Relaxed structures: MgZn3S3Se

In MgZn3S3Se, every Mg atom was replaced by Be or Cd. Each began in the structure of MgZn3S3Se, and the atoms and the lattice relaxed within its symmetry.

MgZn3S3Se (Cm), relaxed in PBEsol (VASP):
{"group": "Cm", "cell": {"a": 14.367, "b": 3.89, "c": 6.726, "beta": 117.55}, "sites": [["Mg", "2a", 0.2493, 0.5, 0.4296], ["S", "2a", 0.0587, 0.5, 0.2256], ["S", "2a", 0.0608, 0, 0.7246], ["S", "2a", 0.3193, 0, 0.6616], ["Se", "2a", 0.3118, 0.5, 0.1368], ["Zn", "2a", 0.0024, 0, 0.3334], ["Zn", "2a", 0.003, 0.5, 0.8372], ["Zn", "2a", 0.2447, 0, 0.9011]]}

MgZn3S3Se (Cm), relaxed in N12 (VASP):
{"group": "Cm", "cell": {"a": 14.329, "b": 3.884, "c": 6.714, "beta": 117.68}, "sites": [["Mg", "2a", 0.2501, 0.5, 0.4299], ["S", "2a", 0.0601, 0, 0.7248], ["S", "2a", 0.0603, 0.5, 0.2269], ["S", "2a", 0.3175, 0, 0.6581], ["Se", "2a", 0.312, 0.5, 0.1381], ["Zn", "2a", 0.002, 0.5, 0.8368], ["Zn", "2a", 0.0032, 0, 0.3338], ["Zn", "2a", 0.2448, 0, 0.9016]]}

MgZn3S3Se (Cm), relaxed in r2SCAN (GPAW):
{"group": "Cm", "cell": {"a": 14.418, "b": 3.903, "c": 6.75, "beta": 117.62}, "sites": [["Mg", "2a", 0.2496, 0.5, 0.429], ["S", "2a", 0.0591, 0.5, 0.2262], ["S", "2a", 0.0608, 0, 0.725], ["S", "2a", 0.3187, 0, 0.6607], ["Se", "2a", 0.3119, 0.5, 0.137], ["Zn", "2a", 0.0023, 0, 0.3333], ["Zn", "2a", 0.0026, 0.5, 0.8371], ["Zn", "2a", 0.245, 0, 0.9017]]}

BeZn3S3Se (Cm), relaxed in N12 (VASP):
{"group": "Cm", "cell": {"a": 13.885, "b": 3.721, "c": 6.489, "beta": 117.79}, "sites": [["Be", "2a", 0.2484, 0.5, 0.4212], ["S", "2a", 0.0591, 0, 0.7299], ["S", "2a", 0.0767, 0.5, 0.2394], ["S", "2a", 0.303, 0, 0.619], ["Se", "2a", 0.3134, 0.5, 0.1652], ["Zn", "2a", 0.0098, 0, 0.3411], ["Zn", "2a", 0.2454, 0, 0.9036], ["Zn", "2a", 0.4942, 0, 0.8305]]}

BeZn3S3Se (Cm), relaxed in r2SCAN (GPAW):
{"group": "Cm", "cell": {"a": 13.975, "b": 3.751, "c": 6.524, "beta": 117.75}, "sites": [["Be", "2a", 0.2481, 0.5, 0.4201], ["S", "2a", 0.0597, 0, 0.7306], ["S", "2a", 0.0752, 0.5, 0.2388], ["S", "2a", 0.3042, 0, 0.6222], ["Se", "2a", 0.3134, 0.5, 0.1626], ["Zn", "2a", 0.009, 0, 0.3409], ["Zn", "2a", 0.2457, 0, 0.9038], ["Zn", "2a", 0.4946, 0, 0.8308]]}

CdZn3S3Se (Cm), relaxed in PBEsol (VASP):
{"group": "Cm", "cell": {"a": 14.5, "b": 3.913, "c": 6.782, "beta": 117.41}, "sites": [["Cd", "2a", 0.2483, 0.5, 0.4246], ["S", "2a", 0.0545, 0.5, 0.223], ["S", "2a", 0.0613, 0, 0.7253], ["S", "2a", 0.323, 0, 0.6731], ["Se", "2a", 0.313, 0.5, 0.1297], ["Zn", "2a", 0.002, 0, 0.3355], ["Zn", "2a", 0.0042, 0.5, 0.8388], ["Zn", "2a", 0.2436, 0, 0.9]]}

CdZn3S3Se (Cm), relaxed in N12 (VASP):
{"group": "Cm", "cell": {"a": 14.496, "b": 3.915, "c": 6.787, "beta": 117.49}, "sites": [["Cd", "2a", 0.2497, 0.5, 0.4251], ["S", "2a", 0.0554, 0.5, 0.2232], ["S", "2a", 0.0606, 0, 0.7245], ["S", "2a", 0.3221, 0, 0.6734], ["Se", "2a", 0.3133, 0.5, 0.1298], ["Zn", "2a", 0.0028, 0, 0.3349], ["Zn", "2a", 0.0032, 0.5, 0.8381], ["Zn", "2a", 0.2429, 0, 0.9009]]}

CdZn3S3Se (Cm), relaxed in r2SCAN (GPAW):
{"group": "Cm", "cell": {"a": 14.56, "b": 3.929, "c": 6.813, "beta": 117.39}, "sites": [["Cd", "2a", 0.2481, 0.5, 0.425], ["S", "2a", 0.0542, 0.5, 0.2226], ["S", "2a", 0.0617, 0, 0.725], ["S", "2a", 0.3233, 0, 0.6737], ["Se", "2a", 0.3127, 0.5, 0.1298], ["Zn", "2a", 0.0014, 0, 0.3345], ["Zn", "2a", 0.0043, 0.5, 0.8386], ["Zn", "2a", 0.2443, 0, 0.9008]]}

CdZn3S3Se (Cm), held on the lattice of MgZn3S3Se, relaxed in PBEsol (VASP):
{"group": "Cm", "cell": {"a": 14.367, "b": 3.89, "c": 6.725, "beta": 117.55}, "sites": [["Cd", "2a", 0.2484, 0.5, 0.4251], ["S", "2a", 0.0541, 0.5, 0.2231], ["S", "2a", 0.061, 0, 0.7251], ["S", "2a", 0.3234, 0, 0.6735], ["Se", "2a", 0.3127, 0.5, 0.1291], ["Zn", "2a", 0.0021, 0, 0.3355], ["Zn", "2a", 0.005, 0.5, 0.8393], ["Zn", "2a", 0.2434, 0, 0.8994]]}

CdZn3S3Se (Cm), held on the lattice of MgZn3S3Se, relaxed in N12 (VASP):
{"group": "Cm", "cell": {"a": 14.328, "b": 3.884, "c": 6.714, "beta": 117.68}, "sites": [["Cd", "2a", 0.2499, 0.5, 0.4255], ["S", "2a", 0.0552, 0.5, 0.2233], ["S", "2a", 0.06, 0, 0.7242], ["S", "2a", 0.3223, 0, 0.674], ["Se", "2a", 0.3132, 0.5, 0.1292], ["Zn", "2a", 0.0031, 0, 0.3349], ["Zn", "2a", 0.0039, 0.5, 0.8383], ["Zn", "2a", 0.2424, 0, 0.9006]]}

CdZn3S3Se (Cm), held on the lattice of MgZn3S3Se, relaxed in r2SCAN (GPAW):
{"group": "Cm", "cell": {"a": 14.419, "b": 3.903, "c": 6.75, "beta": 117.62}, "sites": [["Cd", "2a", 0.2483, 0.5, 0.425], ["S", "2a", 0.0538, 0.5, 0.2229], ["S", "2a", 0.0613, 0, 0.7251], ["S", "2a", 0.3236, 0, 0.6739], ["Se", "2a", 0.3125, 0.5, 0.129], ["Zn", "2a", 0.0016, 0, 0.3349], ["Zn", "2a", 0.0049, 0.5, 0.8391], ["Zn", "2a", 0.2439, 0, 0.9]]}
